Computed properties of Ru4Cu2NiAl7 (C2/m)

This crystal was built from Ru4Co2NiAl7 (C2/m; itself made from RuAl by substitution) by replacing Co by Cu.

How was it computed?
Structure relaxed by PBEsol in our DFT code. Also run on that structure: the hybrid HSE06 (our DFT code). Relaxed separately: the machine-learned potential PET-OMat-S.

Computing times, on virtual CPUs of a shared AMD EPYC server
Method | k-points | One run
PBEsol (our DFT code) | 7×7×7 | 88 s on 1 CPU
r2SCAN (VASP) | 7×7×7 | not given
HSE06 (our DFT code) | 7×7×7 | 70 s on 12 CPUs
HISS (our DFT code) | 7×7×7 | 60 s on 12 CPUs
PET-OMat-S | n/a | 1.8 s on 1 CPU
One run is the wall time to compute the 14-atom cell from scratch, at fixed geometry with those k-points, plus any analysis of its bands, orbitals and charges, which differs between methods.

The properties listed below are for a state with no moment on Ni. HSE06 tends to make a metal's bands too wide and its moments too large, so a GGA is often nearer to measurement. The density of states is a broadened average over interpolated bands, and can be 20% or more from the value at the Fermi level itself.

Where are the atoms?
The crystal is monoclinic (C2/m). Its primitive cell in POSCAR format:
Ru4Cu2NiAl7
1.0
0 -4.0967 0
-6.4626 2.0483 -0.1202
-0.8501 2.0483 -6.816
Al Cu Ni Ru
7 2 1 4
Direct
0.4253 0.6405 0.2102
0.8617 0.7895 0.934
0.2919 0.9349 0.649
0.7081 0.0651 0.351
0.1383 0.2105 0.066
0.5747 0.3595 0.7898
0 0.5 0.5
0.346 0.2701 0.422
0.654 0.7299 0.578
0.5 0 0
0.0704 0.8503 0.2905
0.9296 0.1497 0.7095
0.7871 0.4228 0.1513
0.2129 0.5772 0.8487

What is known of its stability?
At 0 K, PBEsol finds no imaginary vibration at the zone centre.

What does the calculation predict?
Property | Method and value
Formation energy (eV/atom) | PBEsol gives −0.567, PET-OMat-S gives −0.571
Volume per atom (Å³) | PBEsol gives 12.86, PET-OMat-S gives 13.21
Bulk modulus (GPa) | PBEsol gives 186, PET-OMat-S gives 168
Density of states within 0.4 eV of E_F (states/eV per atom) | PBEsol gives 0.38, HSE06 gives 0.25

It has no band gap in PBEsol. It has none in HSE06 or HISS either.